Relaxed structures: Cu4SnGeTe6

A uniaxial stress strained Cu4SnGeTe6 along [010]. Positive strain is tensile. Indices refer to the conventional cell of the ordered crystal (Cm). The atoms and the rest of the lattice relaxed, so that the only stress is the imposed one.

Cu4SnGeTe6 (Cm), -1% uniaxial strain along [010], relaxed in r2SCAN (VASP):
{"group": "Cm", "cell": {"a": 7.424, "b": 12.699, "c": 7.424, "beta": 108.63}, "sites": [["Cu", "4b", 0.0006, 0.167, 0.4975], ["Cu", "4b", 0.4999, 0.1709, 0.0014], ["Ge", "2a", 0.4873, 0.5, 0.0134], ["Sn", "2a", 0.4877, 0, 0.5125], ["Te", "2a", 0.3726, 0, 0.1063], ["Te", "2a", 0.3936, 0.5, 0.6287], ["Te", "4b", 0.3613, 0.1815, 0.6378], ["Te", "4b", 0.365, 0.3284, 0.1355]]}

Cu4SnGeTe6 (Cm), -1% uniaxial strain along [010], relaxed in PBEsol (VASP):
{"group": "Cm", "cell": {"a": 7.361, "b": 12.603, "c": 7.362, "beta": 108.34}, "sites": [["Cu", "4b", 0.0004, 0.3292, 0.0014], ["Cu", "4b", 0.001, 0.1671, 0.4973], ["Ge", "2a", 0.4874, 0.5, 0.0129], ["Sn", "2a", 0.4878, 0, 0.5118], ["Te", "2a", 0.3739, 0, 0.1042], ["Te", "2a", 0.395, 0.5, 0.627], ["Te", "4b", 0.3602, 0.1829, 0.6393], ["Te", "4b", 0.3638, 0.3269, 0.1367]]}

Cu4SnGeTe6 (Cm), -0.5% uniaxial strain along [010], relaxed in r2SCAN (VASP):
{"group": "Cm", "cell": {"a": 7.411, "b": 12.763, "c": 7.41, "beta": 108.5}, "sites": [["Cu", "4b", 0.0004, 0.1669, 0.4979], ["Cu", "4b", 0.4996, 0.1709, 0.0017], ["Ge", "2a", 0.487, 0.5, 0.0135], ["Sn", "2a", 0.4875, 0, 0.5126], ["Te", "2a", 0.3728, 0, 0.1058], ["Te", "2a", 0.3938, 0.5, 0.6283], ["Te", "4b", 0.3617, 0.1814, 0.6375], ["Te", "4b", 0.3651, 0.3286, 0.1353]]}

Cu4SnGeTe6 (Cm), -0.5% uniaxial strain along [010], relaxed in PBEsol (VASP):
{"group": "Cm", "cell": {"a": 7.347, "b": 12.667, "c": 7.347, "beta": 108.21}, "sites": [["Cu", "4b", 0.0001, 0.3292, 0.9983], ["Cu", "4b", 0.4991, 0.3331, 0.5024], ["Ge", "2a", 0.0128, 0, 0.987], ["Sn", "2a", 0.0126, 0.5, 0.4878], ["Te", "2a", 0.1047, 0, 0.3735], ["Te", "2a", 0.1257, 0.5, 0.8961], ["Te", "4b", 0.1361, 0.1729, 0.8636], ["Te", "4b", 0.1395, 0.3171, 0.3609]]}

Cu4SnGeTe6 (Cm), +0.5% uniaxial strain along [010], relaxed in r2SCAN (VASP):
{"group": "Cm", "cell": {"a": 7.384, "b": 12.891, "c": 7.383, "beta": 108.23}, "sites": [["Cu", "4b", 0.0011, 0.3292, 0.9978], ["Cu", "4b", 0.4999, 0.3333, 0.5015], ["Ge", "2a", 0.0133, 0, 0.9864], ["Sn", "2a", 0.013, 0.5, 0.4868], ["Te", "2a", 0.1056, 0, 0.3725], ["Te", "2a", 0.1267, 0.5, 0.8946], ["Te", "4b", 0.1346, 0.1711, 0.865], ["Te", "4b", 0.1378, 0.3188, 0.3629]]}

Cu4SnGeTe6 (Cm), +0.5% uniaxial strain along [010], relaxed in PBEsol (VASP):
{"group": "Cm", "cell": {"a": 7.32, "b": 12.794, "c": 7.319, "beta": 107.95}, "sites": [["Cu", "4b", 0.0008, 0.3293, 0.9977], ["Cu", "4b", 0.4997, 0.3332, 0.5017], ["Ge", "2a", 0.0131, 0, 0.9867], ["Sn", "2a", 0.0129, 0.5, 0.4874], ["Te", "2a", 0.1039, 0, 0.3743], ["Te", "2a", 0.125, 0.5, 0.8968], ["Te", "4b", 0.1358, 0.1727, 0.8639], ["Te", "4b", 0.1389, 0.3174, 0.3614]]}

Cu4SnGeTe6 (Cm), +1% uniaxial strain along [010], relaxed in r2SCAN (VASP):
{"group": "Cm", "cell": {"a": 7.371, "b": 12.955, "c": 7.37, "beta": 108.07}, "sites": [["Cu", "4b", 0.4989, 0.1709, 0.0024], ["Cu", "4b", 0.4995, 0.3332, 0.4989], ["Ge", "2a", 0.4868, 0.5, 0.0138], ["Sn", "2a", 0.4868, 0, 0.5132], ["Te", "2a", 0.3738, 0, 0.105], ["Te", "2a", 0.3947, 0.5, 0.6272], ["Te", "4b", 0.3622, 0.181, 0.6369], ["Te", "4b", 0.3657, 0.329, 0.1349]]}

Cu4SnGeTe6 (Cm), +1% uniaxial strain along [010], relaxed in PBEsol (VASP):
{"group": "Cm", "cell": {"a": 7.306, "b": 12.858, "c": 7.305, "beta": 107.82}, "sites": [["Cu", "4b", 0, 0.1667, 0.5014], ["Cu", "4b", 0.0011, 0.3293, 0.9974], ["Ge", "2a", 0.0132, 0, 0.9866], ["Sn", "2a", 0.013, 0.5, 0.4872], ["Te", "2a", 0.1035, 0, 0.3747], ["Te", "2a", 0.1247, 0.5, 0.8972], ["Te", "4b", 0.1357, 0.1726, 0.8641], ["Te", "4b", 0.1387, 0.3176, 0.3616]]}

Cu4SnGeTe6 (Cm), +1% uniaxial strain along [010], other dimensions held, relaxed in r2SCAN (VASP):
{"group": "Cm", "cell": {"a": 7.398, "b": 12.955, "c": 7.397, "beta": 108.35}, "sites": [["Cu", "4b", 0.0003, 0.1667, 0.5012], ["Cu", "4b", 0.0012, 0.3292, 0.9975], ["Ge", "2a", 0.0134, 0, 0.9863], ["Sn", "2a", 0.0132, 0.5, 0.4867], ["Te", "2a", 0.1056, 0, 0.3727], ["Te", "2a", 0.1265, 0.5, 0.8946], ["Te", "4b", 0.1343, 0.171, 0.8653], ["Te", "4b", 0.1375, 0.319, 0.3632]]}

Cu4SnGeTe6 (Cm), +1% uniaxial strain along [010], other dimensions held, relaxed in PBEsol (VASP):
{"group": "Cm", "cell": {"a": 7.334, "b": 12.858, "c": 7.333, "beta": 108.07}, "sites": [["Cu", "4b", 0.0002, 0.1668, 0.5013], ["Cu", "4b", 0.0009, 0.3293, 0.9974], ["Ge", "2a", 0.0131, 0, 0.9866], ["Sn", "2a", 0.013, 0.5, 0.4873], ["Te", "2a", 0.1038, 0, 0.3746], ["Te", "2a", 0.1246, 0.5, 0.897], ["Te", "4b", 0.1355, 0.1726, 0.8642], ["Te", "4b", 0.1388, 0.3176, 0.3617]]}
